Relaxed structures: CaAl2Si2

The outermost plane of Ca on both faces of a (11-20) film of CaAl2Si2 was replaced by Li, Sr or Y. The film has 20 atoms in its cell. They relaxed, at the in-plane lattice that an earlier step gave it.

A (11-20) film of CaAl2Si2, about 8 Å thick, relaxed in PBEsol (GPAW):
20
Lattice="6.9828 0 0 0 7.1545 0 0 0 19.196" pbc="T T F"
Si 5.066 1.27 6.329
Si 1.916 5.885 6.329
Ca 0 3.577 6.613
Al 2.662 1.049 6.732
Al 4.321 6.106 6.732
Ca 0 0 8.418
Al 4.405 2.353 8.53
Al 2.577 4.802 8.53
Si 1.799 2.425 8.598
Si 5.184 4.729 8.598
Si 5.184 1.152 10.597
Si 1.799 6.003 10.597
Al 2.577 1.224 10.666
Al 4.405 5.93 10.666
Ca 0 3.577 10.778
Al 4.321 2.528 12.464
Al 2.662 4.626 12.464
Ca 0 0 12.583
Si 1.916 2.307 12.867
Si 5.066 4.847 12.867

A (11-20) film of CaAl2Si2, about 8 Å thick, with Li for the outermost Ca, relaxed in PBEsol (GPAW):
20
Lattice="6.9828 0 0 0 7.1545 0 0 0 19.5275" pbc="T T F"
Si 5.061 1.296 6.524
Si 1.922 5.859 6.524
Al 2.639 1.037 6.94
Al 4.343 6.117 6.94
Li 0 3.577 7.038
Ca 0 0 8.541
Al 4.404 2.319 8.726
Al 2.579 4.836 8.726
Si 1.768 2.47 8.76
Si 5.215 4.685 8.76
Si 5.215 1.107 10.767
Al 2.579 1.258 10.801
Al 4.404 5.896 10.801
Si 1.768 6.047 10.767
Ca 0 3.577 10.987
Li 0 0 12.49
Al 4.343 2.54 12.587
Al 2.639 4.614 12.587
Si 1.922 2.282 13.003
Si 5.061 4.873 13.003

A (11-20) film of CaAl2Si2, about 8 Å thick, with Sr for the outermost Ca, relaxed in PBEsol (GPAW):
20
Lattice="6.9828 0 0 0 7.1545 0 0 0 19.5275" pbc="T T F"
Si 5.066 1.222 6.502
Sr 0 3.577 6.539
Si 1.917 5.933 6.502
Al 2.677 1.059 6.921
Al 4.306 6.095 6.921
Ca 0 0 8.599
Al 4.414 2.342 8.702
Al 2.569 4.813 8.702
Si 1.796 2.44 8.76
Si 5.186 4.715 8.76
Si 5.186 1.137 10.768
Al 2.569 1.235 10.826
Al 4.414 5.919 10.826
Si 1.796 6.017 10.768
Ca 0 3.577 10.928
Al 4.306 2.518 12.607
Al 2.677 4.637 12.607
Sr 0 0 12.989
Si 1.917 2.355 13.026
Si 5.066 4.799 13.026

A (11-20) film of CaAl2Si2, about 8 Å thick, with Y for the outermost Ca, relaxed in PBEsol (GPAW):
20
Lattice="6.9828 0 0 0 7.1545 0 0 0 19.5275" pbc="T T F"
Si 5.071 1.343 6.475
Si 1.912 5.811 6.475
Al 2.621 1.052 6.809
Al 4.361 6.102 6.809
Y 0 3.577 7.002
Ca 0 0 8.553
Al 4.414 2.365 8.674
Al 2.569 4.789 8.674
Si 1.822 2.404 8.772
Si 5.16 4.75 8.772
Si 5.16 1.173 10.755
Si 1.822 5.981 10.755
Al 2.569 1.212 10.854
Al 4.414 5.943 10.854
Ca 0 3.577 10.975
Y 0 0 12.525
Al 4.361 2.525 12.719
Al 2.621 4.63 12.719
Si 1.912 2.234 13.053
Si 5.071 4.921 13.053
